Computed properties of Tl2MnCoCl6 (P-3m1)

Tl2MnCoCl6 was modelled from Tl2MnCoI6 (P-3m1; itself made from TlCoCl3 by substitution) by replacing I by Cl.

How was it computed?
We optimised the atoms and lattice with plane-wave PBE in VASP, keeping the symmetry. For comparison we relaxed it with the machine-learned potential PET-OMat-S.

Computing times, on virtual CPUs of a shared server
Method | k-points | One run
PBE (VASP) | 4×4×5 | 2.2 min on 4 CPUs
PET-OMat-S | n/a | under 1 s on 1 CPU
One run is the wall time to compute the 10-atom cell from scratch, at fixed geometry with those k-points, plus any analysis of its bands, orbitals and charges, which differs between methods.

The density of states is a broadened average over interpolated bands, and can be 20% or more from the value at the Fermi level itself. PBE often misses the gap of magnetic compounds like this one. The formation energy's elemental references include antiferromagnetic fcc Mn. The spins were started parallel, and another order may lie lower.

Where are the atoms?
data_Tl2MnCoCl6
_symmetry_space_group_name_H-M 'P-3m1'
_symmetry_Int_Tables_number 164
_cell_length_a 7.101
_cell_length_b 7.101
_cell_length_c 6.026
_cell_angle_alpha 90
_cell_angle_beta 90
_cell_angle_gamma 120
loop_
_atom_site_label
_atom_site_fract_x
_atom_site_fract_y
_atom_site_fract_z
Mn1 0 0 0
Co1 0 0 0.5
Cl1 0.3199 0.1599 0.2592
Tl1 0.3333 0.6667 0.2978

What does the calculation predict?
Method | Formation energy (eV/atom) | Spin moment per atom (μB) | Volume per atom (Å³) | Density of states at E_F (states/eV per atom)
PBE | −0.926 | 0.79 | 26.31 | 0.73
PET-OMat-S | −1.092 | n/a | 26.56 | n/a

It has no band gap in PBE, and the states at the Fermi level are mainly Co d.

What is known of its stability?
At 0 K, PET-OMat-S finds it unstable, with imaginary vibration at the zone centre (down to 27i cm⁻¹).